Relaxed structures: HgZnSe2

One point defect at a time was put into HgZnSe2: Zn vacancy; Hg-on-Zn antisite. The perfect cell has 28 atoms. Its lattice was held, and the atoms relaxed.

A neutral Zn vacancy in HgZnSe2 (R3m), 28-atom cell, relaxed in r2SCAN (VASP):
{"group": "R3", "cell": {"a": 11.045, "c": 20.694}, "sites": [["Hg", "3a", 0, 0, 0.2841], ["Hg", "9b", 0.046, 0.2415, 0.9439], ["Hg", "9b", 0.1512, 0.7047, 0.2832], ["Se", "3a", 0, 0, 0.1559], ["Se", "3a", 0, 0, 0.6809], ["Se", "9b", 0.0473, 0.2399, 0.8191], ["Se", "9b", 0.0519, 0.2413, 0.3351], ["Se", "9b", 0.1386, 0.709, 0.1551], ["Se", "9b", 0.1437, 0.7115, 0.668], ["Zn", "9b", 0.0402, 0.2386, 0.4549], ["Zn", "9b", 0.1478, 0.7207, 0.788]]}

A neutral Zn vacancy in HgZnSe2 (R3m), 28-atom cell, relaxed in PBEsol (GPAW):
{"group": "R3", "cell": {"a": 10.977, "c": 20.538}, "sites": [["Hg", "3a", 0, 0, 0.7162], ["Hg", "9b", 0.0389, 0.8183, 0.3828], ["Hg", "9b", 0.1379, 0.4254, 0.7227], ["Se", "3a", 0, 0, 0.3176], ["Se", "3a", 0, 0, 0.8446], ["Se", "9b", 0.0421, 0.8056, 0.5114], ["Se", "9b", 0.0447, 0.8102, 0.999], ["Se", "9b", 0.1435, 0.43, 0.8484], ["Se", "9b", 0.1436, 0.4255, 0.3318], ["Zn", "9b", 0.0538, 0.8136, 0.8786], ["Zn", "9b", 0.1342, 0.4275, 0.2115]]}

A neutral Zn vacancy in HgZnSe2 (R3m), 28-atom cell, relaxed in LDA (CP2K):
{"group": "R3", "cell": {"a": 10.883, "c": 20.349}, "sites": [["Hg", "3a", 0, 0, 0.2837], ["Hg", "9b", 0.0456, 0.2407, 0.9441], ["Hg", "9b", 0.1522, 0.7058, 0.2841], ["Se", "3a", 0, 0, 0.1553], ["Se", "3a", 0, 0, 0.6834], ["Se", "9b", 0.0465, 0.2344, 0.818], ["Se", "9b", 0.0513, 0.2413, 0.3345], ["Se", "9b", 0.1394, 0.7092, 0.1554], ["Se", "9b", 0.1431, 0.7113, 0.6675], ["Zn", "9b", 0.0408, 0.2398, 0.4551], ["Zn", "9b", 0.1467, 0.7205, 0.7882]]}

A neutral Hg-on-Zn antisite in HgZnSe2 (R3m), 28-atom cell, relaxed in r2SCAN (VASP):
{"group": "R3", "cell": {"a": 11.045, "c": 20.694}, "sites": [["Hg", "3a", 0, 0, 0.2822], ["Hg", "3a", 0, 0, 0.7876], ["Hg", "9b", 0.0497, 0.2421, 0.9519], ["Hg", "9b", 0.1395, 0.7147, 0.2807], ["Se", "3a", 0, 0, 0.1548], ["Se", "3a", 0, 0, 0.66], ["Se", "9b", 0.0507, 0.2377, 0.3363], ["Se", "9b", 0.0514, 0.255, 0.8245], ["Se", "9b", 0.1397, 0.7113, 0.1535], ["Se", "9b", 0.1438, 0.7152, 0.6684], ["Zn", "9b", 0.0437, 0.2344, 0.4539], ["Zn", "9b", 0.1441, 0.7122, 0.7859]]}

A neutral Hg-on-Zn antisite in HgZnSe2 (R3m), 28-atom cell, relaxed in PBEsol (GPAW):
{"group": "R3", "cell": {"a": 10.977, "c": 20.538}, "sites": [["Hg", "3a", 0, 0, 0.2122], ["Hg", "3a", 0, 0, 0.7176], ["Hg", "9b", 0.0478, 0.806, 0.3858], ["Hg", "9b", 0.1407, 0.4245, 0.7148], ["Se", "3a", 0, 0, 0.3401], ["Se", "3a", 0, 0, 0.8452], ["Se", "9b", 0.0446, 0.8063, 0.5132], ["Se", "9b", 0.0485, 0.8106, 0.9985], ["Se", "9b", 0.13, 0.412, 0.8423], ["Se", "9b", 0.1463, 0.4289, 0.3305], ["Zn", "9b", 0.0454, 0.8106, 0.8806], ["Zn", "9b", 0.1428, 0.4326, 0.2126]]}

A neutral Hg-on-Zn antisite in HgZnSe2 (R3m), 28-atom cell, relaxed in LDA (CP2K):
{"group": "R3", "cell": {"a": 10.883, "c": 20.349}, "sites": [["Hg", "3a", 0, 0, 0.2826], ["Hg", "3a", 0, 0, 0.7878], ["Hg", "9b", 0.0497, 0.242, 0.9517], ["Hg", "9b", 0.1393, 0.7145, 0.2811], ["Se", "3a", 0, 0, 0.1549], ["Se", "3a", 0, 0, 0.6599], ["Se", "9b", 0.0504, 0.2378, 0.336], ["Se", "9b", 0.0513, 0.2544, 0.8242], ["Se", "9b", 0.1397, 0.7114, 0.1536], ["Se", "9b", 0.1442, 0.7153, 0.668], ["Zn", "9b", 0.0437, 0.234, 0.4542], ["Zn", "9b", 0.1439, 0.7119, 0.7862]]}
